Monoclinic LiCaHSiO4 from first principles

This crystal was modelled from NaCaHSiO4 (P21) by replacing Na by Li.

Structure relaxed by PBEsol in the program VASP. Also run on that structure: the hybrid HSE06@PBE (GPAW). Relaxed separately: the machine-learned potential MACE-MPA-0+D3(BJ).

Computing times, on virtual CPUs of a shared server
Method | k-points | One run
PBEsol (VASP) | 5×4×5 | not given
r2SCAN (VASP) | 5×4×5 | not given
HSE06@PBE (GPAW) | 3×2×3 | 2 min on 4 CPUs
MACE-MPA-0+D3(BJ) | n/a | under 1 s on 1 CPU
One run is the wall time to compute the 16-atom cell from scratch, at fixed geometry with those k-points, plus any analysis of its bands, orbitals and charges, which differs between methods.

The HSE06@PBE k-mesh misses a band edge, which was reached by a step of 0.13 eV along the PBEsol bands.

Property | Method and value
Band gap (eV) | PBEsol gives 4.90, HSE06@PBE gives 6.74
Formation energy (eV/atom) | PBEsol gives −2.576, MACE-MPA-0+D3(BJ) gives −2.705
Volume per atom (Å³) | PBEsol gives 10.67, MACE-MPA-0+D3(BJ) gives 10.81
Bulk modulus (GPa) | MACE-MPA-0+D3(BJ) gives 82
Harmonic-mean electron mass (m_e) | PBEsol gives 0.493

In PBEsol the gap is indirect; the valence edge is mainly O p.

At 0 K, MACE-MPA-0+D3(BJ) finds no imaginary vibration in a supercell of 64 atoms.

The crystal is monoclinic (P21). Its primitive cell in POSCAR format:
LiCaHSiO4
1.0
5.3333 0 0.1434
0 6.5971 0
-2.2711 0 4.7927
H O Li Si Ca
2 8 2 2 2
Direct
0.9807 0.0044 0.4826
0.0193 0.5044 0.5174
0.3226 0.7616 0.1645
0.6774 0.2616 0.8356
0.7139 0.7616 0.7074
0.2861 0.2616 0.2926
0.7858 0.5528 0.3077
0.2142 0.0528 0.6923
0.7859 0.965 0.3063
0.2141 0.465 0.6937
0.3883 0.7683 0.7869
0.6117 0.2683 0.2131
0.6429 0.7562 0.3766
0.3571 0.2562 0.6234
0.9972 0.513 0.0038
0.0028 0.013 0.9962